Relaxed structures: HfGeO4

Films of HfGeO4 were cut with (001) or (010) faces. Each has the bulk's composition, and bare surfaces. Indices refer to the conventional cell of the ordered crystal (P21212). The in-plane lattice was held at the bulk's, and all atoms relaxed.

HfGeO4 (P21212), relaxed in HSE06 (VASP):
{"group": "P2_12_12", "cell": {"a": 4.602, "b": 5.013, "c": 5.508}, "sites": [["Ge", "2b", 0, 0.5, 0.4234], ["Hf", "2a", 0, 0, 0.0805], ["O", "4c", 0.2119, 0.3429, 0.1574], ["O", "4c", 0.2463, 0.8239, 0.3696]]}

The (001) surface of HfGeO4 (P21212), 11.0 Å film, relaxed in HSE06 (VASP):
24
Lattice="4.6015 0 0 0 5.0123 0 0 0 23.1852" pbc="T T F"
O 0.944 1.689 6.839
O 3.658 3.323 6.839
Hf 0 0 6.855
O 3.43 0.858 8.152
Ge 0 2.506 8.229
O 1.172 4.154 8.152
Ge 2.301 0 9.336
O 1.168 1.632 9.501
O 3.434 3.38 9.501
O 3.293 0.769 10.751
O 1.308 4.243 10.751
Hf 2.301 2.506 11.065
Hf 0 0 12.12
O 0.993 1.737 12.434
O 3.609 3.275 12.434
O 3.468 0.874 13.685
O 1.133 4.138 13.685
Ge 0 2.506 13.849
Ge 2.301 0 14.956
O 1.129 1.648 15.033
O 3.473 3.364 15.033
O 3.245 0.817 16.346
Hf 2.301 2.506 16.33
O 1.357 4.195 16.346

The (001) surface of HfGeO4 (P21212), 11.0 Å film, relaxed in PBEsol (VASP):
24
Lattice="4.6361 0 0 0 5.0075 0 0 0 23.1852" pbc="T T F"
Hf 0 0 6.83
O 0.961 1.691 6.847
O 3.675 3.317 6.847
O 3.456 0.858 8.128
O 1.181 4.15 8.128
Ge 0 2.504 8.24
Ge 2.318 0 9.322
O 1.177 1.628 9.523
O 3.46 3.379 9.523
O 3.32 0.779 10.741
O 1.316 4.229 10.741
Hf 2.318 2.504 11.091
Hf 0 0 12.094
O 1.002 1.725 12.444
O 3.634 3.282 12.444
O 3.495 0.875 13.662
O 1.142 4.132 13.662
Ge 0 2.504 13.863
Ge 2.318 0 14.945
O 1.138 1.646 15.057
O 3.499 3.362 15.057
O 3.279 0.813 16.338
O 1.357 4.194 16.338
Hf 2.318 2.504 16.355

The (001) surface of HfGeO4 (P21212), 11.0 Å film, relaxed in r2SCAN (VASP):
24
Lattice="4.6143 0 0 0 5.0156 0 0 0 23.1852" pbc="T T F"
Hf 0 0 6.834
O 0.955 1.69 6.836
O 3.659 3.325 6.836
O 3.441 0.863 8.138
O 1.173 4.153 8.138
Ge 0 2.508 8.228
Ge 2.307 0 9.327
O 1.17 1.629 9.505
O 3.444 3.386 9.505
O 3.305 0.774 10.747
O 1.309 4.242 10.747
Hf 2.307 2.508 11.074
Hf 0 0 12.111
O 0.998 1.734 12.438
O 3.616 3.281 12.438
O 3.478 0.878 13.68
O 1.137 4.137 13.68
Ge 0 2.508 13.858
Ge 2.307 0 14.957
O 1.134 1.645 15.047
O 3.48 3.37 15.047
O 3.262 0.817 16.349
O 1.352 4.198 16.349
Hf 2.307 2.508 16.351

The (010) surface of HfGeO4 (P21212), 10.0 Å film, relaxed in HSE06 (VASP):
24
Lattice="5.5076 0 0 0 4.6015 0 0 0 22.2914" pbc="T T F"
O 3.689 3.137 6.615
O 1.064 3.482 6.665
Hf 5.024 4.435 7.296
Ge 2.326 2.529 7.564
O 0.848 1.387 8.053
O 3.437 1.083 8.267
O 2.109 3.43 9.145
O 4.767 3.678 9.09
Hf 0.438 2.218 9.85
Ge 3.218 0.077 9.906
O 4.647 0.976 10.721
O 2.02 1.178 10.777
O 3.488 3.479 11.514
O 0.861 3.276 11.57
Ge 2.29 2.377 12.386
Hf 5.07 4.519 12.441
O 3.399 1.129 13.146
O 0.741 1.378 13.201
O 2.071 3.384 14.024
O 4.659 3.688 14.238
Ge 3.181 0.228 14.727
Hf 0.484 2.134 14.996
O 4.444 1.182 15.627
O 1.819 0.836 15.677

The (010) surface of HfGeO4 (P21212), 10.0 Å film, relaxed in PBEsol (VASP):
24
Lattice="5.4951 0 0 0 4.6361 0 0 0 22.2914" pbc="T T F"
O 3.703 3.166 6.603
O 1.066 3.51 6.666
Hf 5.022 4.481 7.295
Ge 2.339 2.551 7.566
O 0.859 1.391 8.049
O 3.464 1.107 8.281
O 4.757 3.714 9.085
O 2.087 3.452 9.154
Hf 0.406 2.224 9.838
Ge 3.203 0.067 9.919
O 4.635 0.975 10.748
O 1.99 1.179 10.781
O 0.861 3.293 11.544
O 3.505 3.497 11.51
Ge 2.292 2.385 12.372
Hf 5.089 4.543 12.453
O 3.408 1.133 13.138
O 0.738 1.396 13.206
O 2.031 3.425 14.01
O 4.636 3.709 14.243
Ge 3.156 0.233 14.726
Hf 0.473 2.163 14.997
O 4.429 1.192 15.626
O 1.792 0.848 15.689

The (010) surface of HfGeO4 (P21212), 10.0 Å film, relaxed in r2SCAN (VASP):
24
Lattice="5.5158 0 0 0 4.6143 0 0 0 22.2914" pbc="T T F"
O 3.701 3.145 6.604
O 1.065 3.494 6.659
Hf 5.031 4.453 7.287
Ge 2.332 2.53 7.56
O 0.844 1.388 8.05
O 3.446 1.091 8.268
O 2.101 3.44 9.143
O 4.767 3.691 9.087
Hf 0.427 2.226 9.846
Ge 3.222 0.067 9.912
O 4.654 0.982 10.728
O 2.015 1.18 10.782
O 3.501 3.487 11.509
O 0.862 3.289 11.563
Ge 2.294 2.374 12.379
Hf 5.089 4.533 12.445
O 3.415 1.133 13.148
O 0.749 1.384 13.205
O 2.069 3.398 14.023
O 4.672 3.695 14.241
Ge 3.184 0.223 14.732
Hf 0.485 2.145 15.004
O 4.451 1.187 15.633
O 1.815 0.838 15.688
